Relaxed structures: Cs2NaLaCl6

The Na and La atoms of Cs2NaLaCl6 were arranged in different patterns on the sites that they share. All patterns used one cell of 20 atoms with 4 of these sites, and the atoms and the lattice relaxed.

Cs2NaLaCl6 (I4/mmm), relaxed in r2SCAN (VASP):
{"group": "I4/mmm", "cell": {"a": 7.764, "c": 10.977}, "sites": [["Cl", "4e", 0, 0, 0.2517], ["Cl", "8h", 0.2483, 0.2483, 0.5], ["Cs", "4d", 0, 0.5, 0.25], ["La", "2a", 0, 0, 0], ["Na", "2b", 0, 0, 0.5]]}

Cs2NaLaCl6 (I4/mmm), relaxed in PBEsol (VASP):
{"group": "I4/mmm", "cell": {"a": 7.713, "c": 10.906}, "sites": [["Cl", "4e", 0, 0, 0.2509], ["Cl", "8h", 0.2491, 0.2491, 0.5], ["Cs", "4d", 0, 0.5, 0.25], ["La", "2a", 0, 0, 0], ["Na", "2b", 0, 0, 0.5]]}

Cs2NaLaCl6 (started in I4/mmm), relaxed in vdW-DF-cx (SIESTA):
{"group": "Fm-3m", "cell": {"a": 10.968}, "sites": [["Cl", "24e", 0, 0, 0.2513], ["Cs", "8c", 0.25, 0.25, 0.25], ["La", "4a", 0, 0, 0], ["Na", "4b", 0, 0, 0.5]]}

Cs2NaLaCl6 (P4/mmm), P4/mmm order with 33% unlike pairs, relaxed in r2SCAN (VASP):
{"group": "P4/mmm", "cell": {"a": 5.569, "c": 11.213}, "sites": [["Cl", "2e", 0, 0.5, 0.5], ["Cl", "2f", 0, 0.5, 0], ["Cl", "2g", 0, 0, 0.2416], ["Cs", "2h", 0.5, 0.5, 0.31], ["La", "1a", 0, 0, 0], ["Na", "1b", 0, 0, 0.5]]}

Cs2NaLaCl6 (P4/mmm), P4/mmm order with 33% unlike pairs, relaxed in PBEsol (VASP):
{"group": "P4/mmm", "cell": {"a": 5.517, "c": 11.213}, "sites": [["Cl", "2e", 0, 0.5, 0.5], ["Cl", "2f", 0, 0.5, 0], ["Cl", "2g", 0, 0, 0.2399], ["Cs", "2h", 0.5, 0.5, 0.3142], ["La", "1a", 0, 0, 0], ["Na", "1b", 0, 0, 0.5]]}

Cs2NaLaCl6 (P4/mmm), P4/mmm order with 33% unlike pairs, relaxed in vdW-DF-cx (SIESTA):
{"group": "P4/mmm", "cell": {"a": 5.556, "c": 11.147}, "sites": [["Cl", "2e", 0, 0.5, 0.5], ["Cl", "2f", 0, 0.5, 0], ["Cl", "2g", 0, 0, 0.2422], ["Cs", "2h", 0.5, 0.5, 0.3087], ["La", "1a", 0, 0, 0], ["Na", "1b", 0, 0, 0.5]]}
